Relaxed structures: PtNiSi2

A uniaxial stress strained PtNiSi2 along [010]. Positive strain is tensile. Indices refer to the conventional cell of the ordered crystal (Pmn21). The atoms and the rest of the lattice relaxed, so that the only stress is the imposed one.

PtNiSi2 (Pmn21), -3% uniaxial strain along [010], relaxed in PBEsol (VASP):
{"group": "Pmn2_1", "cell": {"a": 3.551, "b": 5.18, "c": 5.792}, "sites": [["Ni", "2a", 0, 0.2554, 0.6919], ["Pt", "2a", 0, 0.7593, 0.813], ["Si", "2a", 0, 0.4289, 0.0863], ["Si", "2a", 0, 0.9195, 0.4089]]}

PtNiSi2 (Pmn21), -1.5% uniaxial strain along [010], relaxed in PBEsol (VASP):
{"group": "Pmn2_1", "cell": {"a": 3.524, "b": 5.26, "c": 5.771}, "sites": [["Ni", "2a", 0, 0.2545, 0.6922], ["Pt", "2a", 0, 0.7588, 0.8141], ["Si", "2a", 0, 0.4278, 0.0838], ["Si", "2a", 0, 0.9204, 0.4099]]}

PtNiSi2 (Pmn21), +3% uniaxial strain along [010], relaxed in PBEsol (VASP):
{"group": "Pmn2_1", "cell": {"a": 3.436, "b": 5.5, "c": 5.738}, "sites": [["Ni", "2a", 0, 0.2518, 0.6933], ["Pt", "2a", 0, 0.7574, 0.8165], ["Si", "2a", 0, 0.4261, 0.0766], ["Si", "2a", 0, 0.9228, 0.4137]]}

PtNiSi2 (Pmn21), +3% uniaxial strain along [010], other dimensions held, relaxed in PBEsol (VASP):
{"group": "Pmn2_1", "cell": {"a": 3.499, "b": 5.5, "c": 5.755}, "sites": [["Ni", "2a", 0, 0.2501, 0.6939], ["Pt", "2a", 0, 0.7556, 0.8153], ["Si", "2a", 0, 0.4261, 0.0787], ["Si", "2a", 0, 0.9248, 0.4121]]}
